Relaxed structures: Ba2CuGa3Ge4

The amount of La in Ba2CuGa3Ge4 was varied, by putting it in place of one Ba atom in cells of 50 and 20 atoms. In each cell the atoms and the lattice relaxed.

Ba2CuGa3Ge4 (P-4m2), relaxed in r2SCAN:
{"group": "P-4m2", "cell": {"a": 4.643, "c": 10.211}, "sites": [["Ba", "2g", 0, 0.5, 0.2422], ["Cu", "1a", 0, 0, 0], ["Ga", "1b", 0.5, 0.5, 0], ["Ga", "2g", 0, 0.5, 0.6267], ["Ge", "1c", 0.5, 0.5, 0.5], ["Ge", "1d", 0, 0, 0.5], ["Ge", "2g", 0, 0.5, 0.8785]]}

Ba2CuGa3Ge4 (P-4m2), relaxed in HSE06:
{"group": "P-4m2", "cell": {"a": 4.641, "c": 10.267}, "sites": [["Ba", "2g", 0, 0.5, 0.2424], ["Cu", "1a", 0, 0, 0], ["Ga", "1b", 0.5, 0.5, 0], ["Ga", "2g", 0, 0.5, 0.6275], ["Ge", "1c", 0.5, 0.5, 0.5], ["Ge", "1d", 0, 0, 0.5], ["Ge", "2g", 0, 0.5, 0.8764]]}

La substituting for Ba in Ba2CuGa3Ge4 (P-4m2), 10% La, relaxed in PBEsol:
50
Lattice="0 0 10.0132 4.5898 9.2202 0 -9.1883 4.6145 0" pbc="T T T"
Cu 0 0.035 0.049
Ga -2.301 2.303 0.013
Cu -0.002 4.576 0.049
Ga -6.889 6.922 0.013
Ga -2.284 6.901 0.012
Ga 2.294 6.916 0.017
Cu -4.613 9.22 0.001
Cu 0.013 9.226 0.001
Ga -2.316 11.545 0.012
Ge -6.918 4.641 1.223
Ge -2.272 4.584 1.223
Ge 2.267 4.591 1.221
Ge -2.3 9.223 1.196
Ge 2.321 9.24 1.221
Ba -4.601 2.314 2.441
La -0.001 2.305 2.361
Ba -4.589 6.912 2.441
Ba 0.005 6.922 2.444
Ba -4.605 11.523 2.444
Ga -6.902 4.626 3.741
Ga -2.288 4.6 3.741
Ga -6.897 9.213 3.741
Ga -2.3 9.223 3.744
Ga 2.296 9.233 3.741
Ge -0.001 0.056 4.979
Ge -2.24 2.305 4.972
Ge -4.595 4.613 4.992
Ge -0.001 4.555 4.979
Ge -6.95 6.92 4.972
Ge -2.279 6.916 5.005
Ge 2.294 6.916 4.988
Ge -4.595 9.204 5.012
Ge -0.006 9.242 5.012
Ge -2.321 11.53 5.005
Ga -4.601 2.324 6.253
Ga -0.001 2.305 6.286
Ga -4.589 6.902 6.253
Ga 0.014 6.92 6.255
Ga -4.615 11.526 6.255
Ba -6.899 4.618 7.572
Ba -2.291 4.607 7.572
Ba -6.893 9.216 7.571
Ba -2.3 9.223 7.593
Ba 2.292 9.23 7.571
Ge -0.001 2.305 8.84
Ge -4.587 6.919 8.809
Ge 0.008 6.9 8.811
Ge -4.608 11.545 8.811
Ge -0.013 11.527 8.809
Cu -4.595 4.613 10.006

La substituting for Ba in Ba2CuGa3Ge4 (P-4m2), 10% La, relaxed in r2SCAN:
50
Lattice="0 0 10.1229 4.6404 9.2998 0 -9.2858 4.6524 0" pbc="T T T"
Ga -2.325 2.326 0.01
Ga -6.961 6.977 0.01
Ga -2.301 6.963 0.009
Ga 2.32 6.975 0.014
Ga -2.345 11.64 0.009
Cu -0.003 0.049 0.058
Cu 0.002 4.602 0.058
Ge 2.291 4.624 1.249
Ge -2.323 9.301 1.226
Ge 2.349 9.326 1.249
Ge -2.287 4.62 1.251
Ge -7 4.682 1.251
La 0 2.325 2.384
Ba -4.654 2.337 2.467
Ba -4.633 6.966 2.467
Ba 0.01 6.986 2.471
Ba -4.656 11.617 2.471
Ga -2.306 4.634 3.788
Ga -6.981 4.669 3.788
Ga -6.97 9.283 3.787
Ga -2.323 9.301 3.794
Ga 2.324 9.319 3.787
Ge -0.004 0.058 5.034
Ge -2.264 2.326 5.033
Ge 0.003 4.593 5.034
Ge -4.643 4.651 5.044
Ge -7.023 6.977 5.033
Ge 2.32 6.975 5.043
Ge -2.294 6.969 5.059
Ge -4.645 9.273 5.063
Ge -0.001 9.33 5.063
Ge -2.352 11.633 5.059
Ga -4.659 2.348 6.317
Ga 0 2.325 6.345
Ga -4.628 6.955 6.317
Ga 0.02 6.987 6.319
Ga -4.666 11.616 6.319
Ba -2.311 4.647 7.656
Ba -6.975 4.656 7.656
Ba -6.964 9.291 7.655
Ba -2.323 9.301 7.669
Ba 2.317 9.311 7.655
Ge 0 2.325 8.922
Ge -4.632 6.974 8.897
Ge 0.013 6.961 8.897
Ge -4.659 11.641 8.897
Ge -0.015 11.629 8.897
Cu -4.643 4.651 10.104
Cu -4.655 9.291 10.121
Cu 0.008 9.311 10.121

La substituting for Ba in Ba2CuGa3Ge4 (P-4m2), 10% La, relaxed in HSE06:
50
Lattice="0 0 10.1671 4.636 9.3063 0 -9.2861 4.6602 0" pbc="T T T"
Cu -0.001 0.029 0.044
Ga -2.332 2.328 0.006
Cu -0.002 4.626 0.044
Ga -6.957 6.987 0.006
Ga -2.301 6.967 0.011
Ga 2.317 6.98 0.014
Cu -4.661 9.301 0
Cu 0.008 9.32 0
Ga -2.352 11.654 0.011
Ge -2.326 9.311 1.245
Ge -2.29 4.62 1.273
Ge 2.285 4.625 1.271
Ge -6.998 4.695 1.273
Ge 2.348 9.336 1.271
La -0.001 2.327 2.39
Ba -4.654 2.34 2.48
Ba -4.635 6.975 2.48
Ba 0.008 6.989 2.484
Ba -4.661 11.632 2.484
Ga -2.31 4.64 3.799
Ga -6.979 4.675 3.799
Ga -6.97 9.295 3.799
Ga -2.326 9.311 3.8
Ga 2.317 9.326 3.799
Ge -0.003 0.064 5.06
Ge -2.258 2.33 5.057
Ge 0 4.59 5.06
Ge -4.644 4.657 5.066
Ge -7.031 6.984 5.057
Ge -2.287 6.978 5.082
Ge 2.317 6.98 5.061
Ge -4.645 9.276 5.088
Ge -0.008 9.345 5.088
Ge -2.365 11.643 5.082
Ga -0.001 2.327 6.392
Ga -4.663 2.358 6.351
Ga -4.626 6.957 6.351
Ga 0.024 6.998 6.353
Ga -4.677 11.624 6.353
Ba -6.977 4.662 7.688
Ba -2.312 4.653 7.688
Ba -6.966 9.3 7.687
Ba -2.326 9.311 7.706
Ba 2.313 9.321 7.687
Ge -4.628 6.982 8.918
Ge 0.013 6.969 8.917
Ge -0.024 11.639 8.918
Ge -4.666 11.652 8.917
Ge -0.001 2.327 8.95
Cu -4.644 4.657 10.155

La substituting for Ba in Ba2CuGa3Ge4 (P-4m2), 25% La, relaxed in PBEsol:
20
Lattice="4.5705 4.6416 0 4.5703 -4.6418 0 -4.5704 0.0001 -9.8943" pbc="T T T"
Cu 0 -4.616 -9.847
Ga 2.266 -2.321 -9.839
Cu 0 -0.026 -9.847
Ga 2.305 2.321 -9.839
Ge -2.285 0 -8.686
Ge 2.285 0 -8.686
La 0 -2.321 -7.522
Ba 0 2.321 -7.465
Ga -2.285 0 -6.197
Ga 2.285 0 -6.197
Ge 2.235 -2.321 -4.998
Ge 0 -0.041 -4.974
Ge 4.57 0.041 -4.974
Ge 2.335 2.321 -4.998
Ga 4.57 -2.321 -3.77
Ga 4.57 2.321 -3.704
Ba 2.285 0 -2.418
Ba 6.856 0 -2.418
Ge 4.57 -2.321 -1.19
Ge 4.57 2.321 -1.162

La substituting for Ba in Ba2CuGa3Ge4 (P-4m2), 25% La, relaxed in r2SCAN:
20
Lattice="4.5855 4.7098 0 4.5853 -4.71 0 -4.5854 0.0001 -10.0092" pbc="T T T"
Cu 0 -4.683 -9.951
Cu 0 -0.027 -9.951
Ga 2.275 -2.355 -9.935
Ga 2.31 2.355 -9.935
Ge -2.293 0 -8.774
Ge 2.293 0 -8.774
La 0 -2.355 -7.615
Ba 0 2.355 -7.547
Ga -2.293 0 -6.262
Ga 2.293 0 -6.262
Ge 2.236 -2.355 -5.064
Ge 2.35 2.355 -5.064
Ge 0 -0.042 -5.031
Ge 4.585 0.042 -5.031
Ga 4.585 -2.355 -3.829
Ga 4.585 2.355 -3.769
Ba 2.293 0 -2.446
Ba 6.878 0 -2.446
Ge 4.585 -2.355 -1.221
Ge 4.585 2.355 -1.202

La substituting for Ba in Ba2CuGa3Ge4 (P-4m2), 25% La, relaxed in HSE06:
20
Lattice="4.5757 4.7226 0 4.5755 -4.7228 0 -4.5756 0.0001 -10.0619" pbc="T T T"
Ga 2.275 -2.361 -9.98
Cu 0 -0.012 -10.013
Cu 4.576 0.012 -10.013
Ga 2.301 2.361 -9.98
Ge -2.288 0 -8.807
Ge 2.288 0 -8.807
La 0 -2.361 -7.657
Ba 0 2.361 -7.58
Ga -2.288 0 -6.301
Ga 2.288 0 -6.301
Ge 2.229 -2.361 -5.092
Ge 0 -0.046 -5.053
Ge 4.576 0.046 -5.053
Ge 2.347 2.361 -5.092
Ga 4.576 -2.361 -3.843
Ga 4.576 2.361 -3.776
Ba 2.288 0 -2.461
Ba 6.863 0 -2.461
Ge 4.576 -2.361 -1.245
Ge 4.576 2.361 -1.226
